Tetragonal TiPBr from first principles

TiPBr was built from SnPBr (P-4m2; itself made from GeS2 by substitution) by replacing Sn by Ti.

VASP relaxed the cell in rev-vdW-DF2, with PBE PAW potentials (P, Ti_sv, Br), a 500 eV cutoff, Gaussian smearing of 0.1 eV. That geometry also served for LDA (GPAW).

Computing times, on virtual CPUs of a shared server
Method | k-points | One run
rev-vdW-DF2 (VASP) | 9×9×3 | not given
LDA (GPAW) | 9×9×3 | 2.5 min on 2 CPUs
One run is the wall time to compute the 6-atom cell from scratch, at fixed geometry with those k-points, plus any analysis of its bands, orbitals and charges, which differs between methods.

A machine-learned potential finds that this structure, once disturbed, distorts and gains at least 489 meV per atom. The density of states is a broadened average over interpolated bands, and can be 20% or more from the value at the Fermi level itself. The formation energy's elemental references include the Br2 molecule and orthorhombic P. Bulk TiPBr was computed with parallel spins. At its relaxed geometry under rev-vdW-DF2, the lower of two antiparallel starts ends within 15 meV per magnetic atom, so the true order is left open.

The crystal is tetragonal (P-4m2). Its primitive cell in extended XYZ format, in Å:
6
Lattice="3.4367 0 0 0 3.4367 0 0 0 12.4152" pbc="T T T"
P 0 1.718 4.565
P 1.718 0 7.85
Br 0 1.718 10.609
Br 1.718 0 1.806
Ti 0 0 6.208
Ti 1.718 1.718 0

Formation energy (eV/atom): rev-vdW-DF2 gives −0.369
Spin moment per atom (μB): rev-vdW-DF2 gives 0.28, LDA gives 0.27
Volume per atom (Å³): rev-vdW-DF2 gives 24.44
Density of states at E_F (states/eV per atom): rev-vdW-DF2 gives 0.67, LDA gives 0.75

It has no band gap in rev-vdW-DF2, and the states at the Fermi level are mainly Ti d and P p. Local-orbital LDA in the program CP2K disagrees on the volume per atom, giving 22.68 Å³.